Crystal record: Cs2Pb2AsP (R3m)

This crystal was built from CsPbAs (R3m) by making a 1 + 1 superlattice of As and P (0001) planes (on the ordered crystal's own axes).

Method
The geometry is from HSE06 (VASP, 450 eV cutoff) under symmetry constraints. Values from r2SCAN (VASP) and the machine-learned potential PET-OMAD-S follow a separate relaxation.

Computing times, on virtual CPUs of a shared Intel Xeon server
Method | k-points | One run
HSE06 (VASP) | 4×4×4 | 10 min on 16 CPUs
r2SCAN (VASP) | 7×7×7 | 3.2 min on 2 CPUs
TASK (VASP) | 7×7×7 | 4.8 min on 1 CPU
LAK (VASP) | 7×7×7 | 2.4 min on 4 CPUs
PET-OMAD-S | n/a | under 1 s on 1 CPU
One run is the wall time to compute the 6-atom cell from scratch, at fixed geometry with those k-points, plus any analysis of its bands, orbitals and charges, which differs between methods. Semilocal runs correct the energies, forces and stresses of HSE06 (VASP) for a coarse k-mesh, and a single run's time leaves them out.

Spin-orbit coupling is left out of the properties listed below, though the crystal holds Pb. The formation energy's elemental references include orthorhombic P. The HSE06 k-mesh is coarse, which can put its gap about 0.05 eV off.

Structure
The crystal is trigonal (R3m). Its primitive cell in POSCAR format:
Cs2Pb2AsP
1.0
4.3104 0 0
-2.1552 3.7329 0
-2.1552 1.2443 13.7926
P As Cs Pb
1 1 2 2
Direct
0.108 0.892 0.3241
0.6087 0.3913 0.8261
0.0007 0.9993 0.0022
0.4984 0.5016 0.4953
0.7446 0.2554 0.2339
0.243 0.757 0.7291

Properties
Property | Method and value
Band gap (eV) | HSE06 gives 0.79, r2SCAN gives 0.69
Formation energy (eV/atom) | HSE06 gives −0.335, r2SCAN gives −0.435, PET-OMAD-S gives −0.313
Volume per atom (Å³) | HSE06 gives 36.99, r2SCAN gives 37.06, PET-OMAD-S gives 35.40
Bulk modulus (GPa) | PET-OMAD-S gives 21

In HSE06 the gap is indirect. TASK in the program VASP disagrees on the band gap, giving 1.05 eV. The hybrid DD-RSH-CAM in the program VASP has no result, as it needs a permittivity, and no sound one was reached.

Stability
At 0 K, PET-OMAD-S finds a vibration that is very soft or unstable.